W2CoPt (Pmmm)

This crystal was derived from W2IrPt (Pmmm) by replacing Ir by Co.

How was it computed?
r2SCAN: meta-GGA DFT (VASP), gave the structure
PBEsol: plane-wave DFT (VASP), relaxed for itself
MACE-MPA-0: machine-learned potential, relaxed for itself
LAK: meta-GGA DFT (VASP), at the r2SCAN geometry

Computing times, on virtual CPUs of a shared AMD EPYC server
Method | k-points | One run
r2SCAN (VASP) | 14×9×7 | not given
PBEsol (VASP) | 14×9×7 | not given
r2SCAN+SOC (VASP) | 14×9×7 | not given
LAK (VASP) | 14×9×7 | not given
r2SCAN-L (VASP) | 14×9×7 | not given
MACE-MPA-0 | n/a | under 1 s on 1 CPU
PBEsol+DMFT (w2dynamics) | 18×12×8 | 7.2 min on 8 CPUs
One run is the wall time to compute the 4-atom cell from scratch, at fixed geometry with those k-points, plus any analysis of its bands, orbitals and charges, which differs between methods. DMFT's k-points and times are for primitive cells, which can have fewer atoms, and one run covers its bands and all the iterations of its loop.

r2SCAN tends to overstate a metal's moments. The density of states is a broadened average over interpolated bands, and can be 20% or more from the value at the Fermi level itself. The spins were started parallel, and another order may lie lower.

Where are the atoms?
data_W2CoPt
_symmetry_space_group_name_H-M 'Pmmm'
_symmetry_Int_Tables_number 47
_cell_length_a 2.712
_cell_length_b 3.868
_cell_length_c 5.478
_cell_angle_alpha 90
_cell_angle_beta 90
_cell_angle_gamma 90
loop_
_atom_site_label
_atom_site_fract_x
_atom_site_fract_y
_atom_site_fract_z
W1 0 0 0.2323
Co1 0.5 0.5 0
Pt1 0.5 0.5 0.5

What does the calculation predict?
Formation energy (eV/atom): r2SCAN gives −0.010, PBEsol gives −0.088, MACE-MPA-0 gives −0.076
Spin moment per atom (μB): r2SCAN gives 0.26, PBEsol gives 0.06, LAK gives 0.32
Volume per atom (Å³): r2SCAN gives 14.37, PBEsol gives 14.01, MACE-MPA-0 gives 14.37
Bulk modulus (GPa): r2SCAN gives 277, PBEsol gives 313, MACE-MPA-0 gives 302
Density of states at E_F (states/eV per atom): r2SCAN gives 0.59, PBEsol gives 0.75, LAK gives 0.55
Shear modulus (GPa): r2SCAN gives 120, PBEsol gives 133, MACE-MPA-0 gives 140

It has no band gap in r2SCAN, and the states at the Fermi level are mainly W d and Co d. Dynamical mean-field theory (PBEsol+DMFT in w2dynamics; U = 7.3 eV and J = 0.88 eV on Co d) describes the paramagnet at 600 K. Such results depend on U and J. The paramagnet is a Fermi liquid. It has a mass enhancement of 1.5 and no large unscreened d moment.

What is known of its stability?
At 0 K, PBEsol finds no imaginary vibration at the zone centre.